Relaxed structures: K2BaThS4

In K2BaThS4, one Th atom in 4 was replaced by Nb or La. All runs used one cell of 32 atoms, in which the atoms and the lattice relaxed.

Nb substituting for Th in K2BaThS4 (P2/m), 1 in 4, spin-polarized, relaxed in r2SCAN:
{"group": "C2/m", "cell": {"a": 15.28, "b": 16.997, "c": 8.951, "beta": 125.14}, "sites": [["Ba", "8j", 0.2464, 0.1236, 0.4964], ["K", "2a", 0, 0, 0], ["K", "2b", 0, 0.5, 0], ["K", "4g", 0, 0.2469, 0], ["K", "8j", 0.2483, 0.1244, 0.9982], ["Nb", "2c", 0, 0, 0.5], ["S", "4i", 0.1954, 0, 0.6939], ["S", "4i", 0.2203, 0.5, 0.7171], ["S", "8j", 0.0005, 0.1165, 0.2973], ["S", "8j", 0.0027, 0.3738, 0.2894], ["S", "8j", 0.2218, 0.2495, 0.7162], ["Th", "2d", 0, 0.5, 0.5], ["Th", "4h", 0, 0.2437, 0.5]]}

Nb substituting for Th in K2BaThS4 (P2/m), 1 in 4, spin-polarized, relaxed in PBEsol:
{"group": "C2/m", "cell": {"a": 15.102, "b": 16.74, "c": 8.863, "beta": 125.17}, "sites": [["Ba", "8j", 0.2462, 0.1234, 0.4959], ["K", "2a", 0, 0, 0], ["K", "2b", 0, 0.5, 0], ["K", "4g", 0, 0.2467, 0], ["K", "8j", 0.2485, 0.1243, 0.9984], ["Nb", "2c", 0, 0, 0.5], ["S", "4i", 0.1967, 0, 0.6946], ["S", "4i", 0.2209, 0.5, 0.7179], ["S", "8j", 0.0006, 0.1149, 0.2975], ["S", "8j", 0.0033, 0.3732, 0.2912], ["S", "8j", 0.2224, 0.2492, 0.7162], ["Th", "2d", 0, 0.5, 0.5], ["Th", "4h", 0, 0.2426, 0.5]]}

Nb substituting for Th in K2BaThS4 (P2/m), 1 in 4, spin-polarized, relaxed in r2SCAN+rVV10:
{"group": "C2/m", "cell": {"a": 15.205, "b": 16.902, "c": 8.895, "beta": 125.34}, "sites": [["Ba", "8j", 0.2466, 0.1235, 0.4969], ["K", "2a", 0, 0, 0], ["K", "2b", 0, 0.5, 0], ["K", "4g", 0, 0.2461, 0], ["K", "8j", 0.2485, 0.1243, 0.9982], ["Nb", "2c", 0, 0, 0.5], ["S", "4i", 0.1969, 0, 0.6963], ["S", "4i", 0.2216, 0.5, 0.7193], ["S", "8j", 0, 0.1162, 0.2956], ["S", "8j", 0.0022, 0.3736, 0.2876], ["S", "8j", 0.2231, 0.2496, 0.7183], ["Th", "2d", 0, 0.5, 0.5], ["Th", "4h", 0, 0.2436, 0.5]]}

La substituting for Th in K2BaThS4 (P2/m), 1 in 4, relaxed in r2SCAN:
{"group": "C2/m", "cell": {"a": 15.432, "b": 17.367, "c": 8.993, "beta": 125.31}, "sites": [["Ba", "8j", 0.2494, 0.1249, 0.4991], ["K", "2a", 0, 0, 0], ["K", "2b", 0, 0.5, 0], ["K", "4g", 0, 0.2512, 0], ["K", "8j", 0.2497, 0.1248, 0.9994], ["La", "2c", 0, 0, 0.5], ["S", "4i", 0.2205, 0.5, 0.7152], ["S", "4i", 0.2299, 0, 0.7217], ["S", "8j", 0.0019, 0.3757, 0.2936], ["S", "8j", 0.002, 0.1303, 0.287], ["S", "8j", 0.2209, 0.2499, 0.7152], ["Th", "2d", 0, 0.5, 0.5], ["Th", "4h", 0, 0.2491, 0.5]]}

La substituting for Th in K2BaThS4 (P2/m), 1 in 4, relaxed in PBEsol:
{"group": "C2/m", "cell": {"a": 15.246, "b": 17.172, "c": 8.883, "beta": 125.28}, "sites": [["Ba", "8j", 0.2493, 0.1249, 0.4991], ["K", "2a", 0, 0, 0], ["K", "2b", 0, 0.5, 0], ["K", "4g", 0, 0.2509, 0], ["K", "8j", 0.2497, 0.1248, 0.9993], ["La", "2c", 0, 0, 0.5], ["S", "4i", 0.2209, 0.5, 0.715], ["S", "4i", 0.2298, 0, 0.7209], ["S", "8j", 0.0023, 0.3756, 0.2944], ["S", "8j", 0.0025, 0.13, 0.2881], ["S", "8j", 0.2214, 0.2499, 0.7148], ["Th", "2d", 0, 0.5, 0.5], ["Th", "4h", 0, 0.2491, 0.5]]}

La substituting for Th in K2BaThS4 (P2/m), 1 in 4, relaxed in r2SCAN+rVV10:
{"group": "C2/m", "cell": {"a": 15.352, "b": 17.29, "c": 8.92, "beta": 125.46}, "sites": [["Ba", "8j", 0.2493, 0.1249, 0.4989], ["K", "2a", 0, 0, 0], ["K", "2b", 0, 0.5, 0], ["K", "4g", 0, 0.2515, 0], ["K", "8j", 0.2497, 0.1248, 0.9994], ["La", "2c", 0, 0, 0.5], ["S", "4i", 0.2218, 0.5, 0.7176], ["S", "4i", 0.231, 0, 0.7241], ["S", "8j", 0.0014, 0.3756, 0.2916], ["S", "8j", 0.0015, 0.1302, 0.2851], ["S", "8j", 0.2222, 0.2499, 0.7175], ["Th", "2d", 0, 0.5, 0.5], ["Th", "4h", 0, 0.2491, 0.5]]}
